Relaxed structures: NaNO3

One point defect at a time was put into NaNO3: N vacancy; N interstitial. The perfect cell has 30 atoms. Its lattice was held, and the atoms relaxed.

A neutral N vacancy in NaNO3 (R-3c), 30-atom cell, spin-polarized, relaxed in r2SCAN:
29
Lattice="2.5374 1.465 5.4616 -5.0747 -2.9299 5.4616 7.6121 -4.3949 0" pbc="T T T"
O 5.664 -4.039 1.313
N 5.048 -2.953 1.352
O 3.796 -2.943 1.374
Na 2.529 -1.47 2.734
N 2.529 -4.421 4.078
O 3.781 -4.407 4.065
O 6.888 -3.405 4.08
O 1.898 -3.338 4.095
O 4.458 -1.026 4.108
O -0.108 -0.197 4.13
O 1.231 -0.12 4.12
Na 5.051 -2.928 5.448
Na 2.483 1.375 5.43
Na 0.038 -2.957 5.513
O 5.657 -4.827 6.743
O 3.795 -5.935 6.777
O 0.608 -4.804 6.83
O -1.925 -2.598 6.778
O 3.127 -2.616 6.826
N -2.571 -1.523 6.767
O 1.249 -1.539 6.924
N 2.502 -1.535 6.881
O 3.118 -0.447 6.898
Na 7.535 -4.378 8.083
Na 2.524 -4.52 8.22
O 4.451 -4.043 9.535
O -0.574 -1.789 9.548
N 0.031 -2.887 9.562
O 1.283 -2.911 9.573

A neutral N vacancy in NaNO3 (R-3c), 30-atom cell, spin-polarized, relaxed in PBE:
29
Lattice="2.5826 1.4911 5.7095 -5.1653 -2.9822 5.7095 7.7479 -4.4733 0" pbc="T T T"
O 5.76 -4.129 1.44
O 3.88 -3.013 1.456
N 5.142 -3.032 1.451
Na 2.556 -1.492 2.858
O 3.847 -4.479 4.226
N 2.584 -4.489 4.262
O 1.95 -3.397 4.306
O 7.065 -3.395 4.32
O 4.547 -1.033 4.294
O -0.083 -0.135 4.306
O 1.272 -0.08 4.276
Na 5.148 -2.981 5.684
Na 2.504 1.406 5.681
Na 0.049 -3.085 5.804
O 5.74 -4.933 7.02
N -2.628 -1.561 7.05
O 3.863 -6.051 7.065
O -1.976 -2.644 7.066
O 3.178 -2.648 7.137
O 0.624 -4.929 7.167
O 1.274 -1.575 7.206
N 2.539 -1.561 7.183
O 3.153 -0.461 7.208
Na 7.616 -4.503 8.417
Na 2.583 -4.595 8.591
O 4.543 -4.093 9.962
N 0.026 -2.932 9.993
O 1.29 -2.945 10.003
O -0.593 -1.829 9.972

A neutral N interstitial in NaNO3 (R-3c), 30-atom cell, spin-polarized, relaxed in r2SCAN:
31
Lattice="2.5374 1.465 5.4616 -5.0747 -2.9299 5.4616 7.6121 -4.3949 0" pbc="T T T"
O 3.843 -2.886 1.327
N 5.09 -2.823 1.438
O 5.753 -3.866 1.591
Na 2.632 -1.514 2.757
Na 4.868 -5.786 2.859
O 1.263 -0.037 3.846
O -0.634 -1.085 3.957
N 0.025 -0.022 3.992
O 4.485 -1.173 4.109
O 1.875 -5.467 4.228
N 2.475 -4.372 4.206
O 3.729 -4.341 4.202
O 1.836 -3.298 4.178
O 7.06 -3.322 4.185
Na -0.148 -2.948 5.396
Na 5.208 -2.997 5.477
Na 2.414 1.312 5.521
O 0.985 -0.568 6.484
N 1.468 -1.693 6.693
O 3.457 -0.507 6.727
O 3.72 -5.953 6.782
N 4.967 -5.918 6.834
O -1.984 -2.585 6.788
N 2.892 -1.601 6.811
O 5.556 -4.819 6.936
O 0.587 -4.641 6.866
O 3.478 -2.68 6.99
Na 2.545 -4.454 8.211
N -0.021 -2.988 9.532
O 1.226 -2.93 9.486
O -0.7 -1.937 9.537

A neutral N interstitial in NaNO3 (R-3c), 30-atom cell, spin-polarized, relaxed in PBE:
31
Lattice="2.5826 1.4911 5.7095 -5.1653 -2.9822 5.7095 7.7479 -4.4733 0" pbc="T T T"
O 3.913 -2.916 1.395
N 5.174 -2.872 1.495
O 5.83 -3.935 1.626
Na 2.661 -1.523 2.893
Na 4.956 -5.879 2.993
O 1.259 -0.032 4.081
O -0.648 -1.102 4.177
N 0.006 -0.023 4.195
O 1.875 -3.379 4.343
O 7.154 -3.393 4.335
O 4.559 -1.168 4.286
O 1.921 -5.566 4.406
N 2.524 -4.459 4.381
O 3.789 -4.427 4.385
Na -0.142 -3.033 5.64
Na 5.305 -3.044 5.722
Na 2.484 1.349 5.794
O 1.021 -0.568 6.82
N 1.485 -1.71 6.972
O 3.525 -0.542 7.042
O 3.816 -6.061 7.124
O -2.004 -2.618 7.104
N 2.948 -1.643 7.101
O 5.668 -4.91 7.24
O 0.601 -4.74 7.178
N -2.672 -1.548 7.155
O 3.524 -2.741 7.264
Na 2.59 -4.534 8.577
O 1.234 -2.978 9.907
N -0.025 -3.03 9.96
O -0.703 -1.965 9.976
